Computed properties of VMoS2Te2 (R3m)

This crystal was modelled from WMoS2Te2 (R3m; itself made from WS2 by substitution) by replacing W by V.

r2SCAN+D3(BJ): meta-GGA DFT (VASP), gave the structure
rev-vdW-DF2: plane-wave DFT (VASP), relaxed for itself

Computing times, on virtual CPUs of a shared Intel Xeon server
Method | k-points | One run
r2SCAN+D3(BJ) (VASP) | 13×13×13 | not given
rev-vdW-DF2 (VASP) | 13×13×13 | not given
HSE06+D3(BJ) (VASP) | 7×7×7 | not given
PBEsol+DMFT (w2dynamics) | 12×12×12 | 17 min on 8 CPUs
One run is the wall time to compute the 6-atom cell from scratch, at fixed geometry with those k-points, plus any analysis of its bands, orbitals and charges, which differs between methods. DMFT's k-points and times are for primitive cells, which can have fewer atoms, and one run covers its bands and all the iterations of its loop.

r2SCAN+D3(BJ) tends to overstate a metal's moments. The formation energy's elemental references include the S8 molecule. The density of states is a broadened average over interpolated bands, and can be 20% or more from the value at the Fermi level itself. The spins were started parallel, and another order may lie lower.

Property | r2SCAN+D3(BJ) | rev-vdW-DF2
Formation energy (eV/atom) | −0.664 | −0.617
Spin moment per atom (μB) | 0.16 | 0.12
Volume per atom (Å³) | 21.46 | 21.32
Density of states at E_F (states/eV per atom) | 0.20 | 0.33

It has no band gap in r2SCAN+D3(BJ), and the states at the Fermi level are mainly V d. Dynamical mean-field theory (PBEsol+DMFT in w2dynamics; U = 3.2 eV and J = 0.53 eV on Mo d; U = 4.9 eV and J = 0.64 eV on V d; a static U of 3 eV on S p and 2 eV on Te p) describes the paramagnet at 600 K. Such results depend on U and J, and some true Mott insulators stay metals. The paramagnet is a metal whose quasiparticles are damped, so its mass enhancement is rough. It has a mass enhancement of 1.6 and no large unscreened d moment.

The crystal is trigonal (R3m). Its primitive cell in extended XYZ format, in Å:
6
Lattice="-3.371 0 0 1.6855 -2.9194 0 1.6855 0.9731 13.0832" pbc="T T T"
S 0 0 11.312
S 0 -1.946 8.378
Mo 1.686 -0.973 6.927
Te -1.686 -0.973 1.419
Te 0 -1.946 5.042
V 0 -1.946 12.634